Relaxed structures: SrRh2

In SrRh2, every Sr atom was replaced by Y or Ba. Each began in the structure of SrRh2, and the atoms and the lattice relaxed within its symmetry.

SrRh2 (Fd-3m), relaxed in LDA (GPAW):
{"group": "Fd-3m", "origin": 2, "cell": {"a": 7.568}, "sites": [["Rh", "16d", 0, 0, 0.5], ["Sr", "8a", 0.125, 0.125, 0.125]]}

YRh2 (Fd-3m), relaxed in PBEsol (VASP):
{"group": "Fd-3m", "origin": 2, "cell": {"a": 7.442}, "sites": [["Rh", "16d", 0, 0, 0.5], ["Y", "8a", 0.125, 0.125, 0.125]]}

YRh2 (Fd-3m), relaxed in LDA (GPAW):
{"group": "Fd-3m", "origin": 2, "cell": {"a": 7.388}, "sites": [["Rh", "16d", 0, 0, 0.5], ["Y", "8a", 0.125, 0.125, 0.125]]}

BaRh2 (Fd-3m), spin-polarized, relaxed in LDA (GPAW):
{"group": "Fd-3m", "origin": 2, "cell": {"a": 7.74}, "sites": [["Ba", "8a", 0.125, 0.125, 0.125], ["Rh", "16d", 0, 0, 0.5]]}

BaRh2 (Fd-3m), held on the lattice of SrRh2, relaxed in PBEsol (VASP):
{"group": "Fd-3m", "origin": 2, "cell": {"a": 7.629}, "sites": [["Ba", "8a", 0.125, 0.125, 0.125], ["Rh", "16d", 0, 0, 0.5]]}

BaRh2 (Fd-3m), held on the lattice of SrRh2, relaxed in LDA (GPAW):
{"group": "Fd-3m", "origin": 2, "cell": {"a": 7.568}, "sites": [["Ba", "8a", 0.125, 0.125, 0.125], ["Rh", "16d", 0, 0, 0.5]]}
